Relaxed structures: Hg2OI

A uniaxial stress strained Hg2OI along [100]. Positive strain is tensile. The atoms and the rest of the lattice relaxed, so that the only stress is the imposed one.

Hg2OI (C2/c), relaxed in PBE+D3(BJ) (Quantum ESPRESSO):
{"group": "C2/c", "cell": {"a": 17.923, "b": 7.041, "c": 6.662, "beta": 101.2}, "sites": [["Hg", "8f", 0.0734, 0.1616, 0.2756], ["Hg", "8f", 0.248, 0.1014, 0.7323], ["I", "8f", 0.1105, 0.3314, 0.8149], ["O", "8f", 0.1965, 0.1443, 0.3366]]}

Hg2OI (C2/c), -0.8% uniaxial strain along [100], relaxed in PBE+D3(BJ) (Quantum ESPRESSO):
{"group": "C2/c", "cell": {"a": 17.775, "b": 7.075, "c": 6.677, "beta": 100.77}, "sites": [["Hg", "8f", 0.0737, 0.1596, 0.7767], ["Hg", "8f", 0.2483, 0.1027, 0.2325], ["I", "8f", 0.1107, 0.3329, 0.32], ["O", "8f", 0.1972, 0.1425, 0.8394]]}

Hg2OI (C2/c), +0.8% uniaxial strain along [100], relaxed in PBE+D3(BJ) (Quantum ESPRESSO):
{"group": "C2/c", "cell": {"a": 18.062, "b": 7.005, "c": 6.642, "beta": 101.52}, "sites": [["Hg", "8f", 0.073, 0.1645, 0.2745], ["Hg", "8f", 0.2477, 0.0999, 0.7321], ["I", "8f", 0.1102, 0.3298, 0.8108], ["O", "8f", 0.1959, 0.1464, 0.3343]]}

Hg2OI (C2/c), +1.6% uniaxial strain along [100], relaxed in PBE+D3(BJ) (Quantum ESPRESSO):
{"group": "C2/c", "cell": {"a": 18.206, "b": 6.967, "c": 6.629, "beta": 101.81}, "sites": [["Hg", "8f", 0.0727, 0.1657, 0.2735], ["Hg", "8f", 0.2476, 0.0989, 0.7323], ["I", "8f", 0.1099, 0.3285, 0.8076], ["O", "8f", 0.1953, 0.1479, 0.3323]]}

Hg2OI (C2/c), +1.6% uniaxial strain along [100], other dimensions held, relaxed in PBE+D3(BJ) (Quantum ESPRESSO):
{"group": "C2/c", "cell": {"a": 18.205, "b": 7.041, "c": 6.667, "beta": 101.32}, "sites": [["Hg", "8f", 0.0729, 0.1658, 0.2736], ["Hg", "8f", 0.2475, 0.0982, 0.7301], ["I", "8f", 0.1109, 0.3283, 0.8076], ["O", "8f", 0.1954, 0.1482, 0.3308]]}
